Relaxed structures: InScN2

The Sc and In atoms of InScN2 were arranged in different patterns on the sites that they share. All patterns used one cell of 16 atoms with 8 of these sites, and the atoms and the lattice relaxed.

InScN2 (P3m1), P3m1 order with 25% unlike pairs, relaxed in LDA:
{"group": "P3m1", "cell": {"a": 3.56, "c": 10.286}, "sites": [["In", "1a", 0, 0, 0.754], ["In", "1c", "2/3", "1/3", 0.4865], ["N", "1a", 0, 0, 0.4346], ["N", "1a", 0, 0, 0.967], ["N", "1c", "2/3", "1/3", 0.1923], ["N", "1c", "2/3", "1/3", 0.7012], ["Sc", "1a", 0, 0, 0.2298], ["Sc", "1c", "2/3", "1/3", 0.9947]]}

InScN2 (P3m1), P3m1 order with 50% unlike pairs, relaxed in LDA:
{"group": "P3m1", "cell": {"a": 3.505, "c": 5.391}, "sites": [["In", "1a", 0, 0, 0.5031], ["N", "1a", 0, 0, 0.1029], ["N", "1c", "2/3", "1/3", 0.6247], ["Sc", "1c", "2/3", "1/3", 0.0093]]}

InScN2 (P3m1), P3m1 order with 38% unlike pairs, relaxed in LDA:
{"group": "P3m1", "cell": {"a": 3.519, "c": 21.311}, "sites": [["In", "1a", 0, 0, 0.1268], ["In", "1a", 0, 0, 0.6247], ["In", "1a", 0, 0, 0.8759], ["In", "1c", "2/3", "1/3", 0.493], ["N", "1a", 0, 0, 0.2285], ["N", "1a", 0, 0, 0.4635], ["N", "1a", 0, 0, 0.7263], ["N", "1a", 0, 0, 0.9775], ["N", "1c", "2/3", "1/3", 0.0974], ["N", "1c", "2/3", "1/3", 0.343], ["N", "1c", "2/3", "1/3", 0.595], ["N", "1c", "2/3", "1/3", 0.8466], ["Sc", "1a", 0, 0, 0.3657], ["Sc", "1c", "2/3", "1/3", 0.2474], ["Sc", "1c", "2/3", "1/3", 0.749], ["Sc", "1c", "2/3", "1/3", 0.9998]]}

InScN2 (P3m1), P3m1 order with 12% unlike pairs, relaxed in LDA:
{"group": "P3m1", "cell": {"a": 3.595, "c": 19.971}, "sites": [["In", "1a", 0, 0, 0.3667], ["In", "1a", 0, 0, 0.6363], ["In", "1c", "2/3", "1/3", 0.2313], ["In", "1c", "2/3", "1/3", 0.5019], ["N", "1a", 0, 0, 0.2092], ["N", "1a", 0, 0, 0.4785], ["N", "1a", 0, 0, 0.7468], ["N", "1a", 0, 0, 0.9732], ["N", "1c", "2/3", "1/3", 0.0871], ["N", "1c", "2/3", "1/3", 0.3432], ["N", "1c", "2/3", "1/3", 0.6138], ["N", "1c", "2/3", "1/3", 0.8587], ["Sc", "1a", 0, 0, 0.1027], ["Sc", "1a", 0, 0, 0.8698], ["Sc", "1c", "2/3", "1/3", 0.7561], ["Sc", "1c", "2/3", "1/3", 0.9845]]}
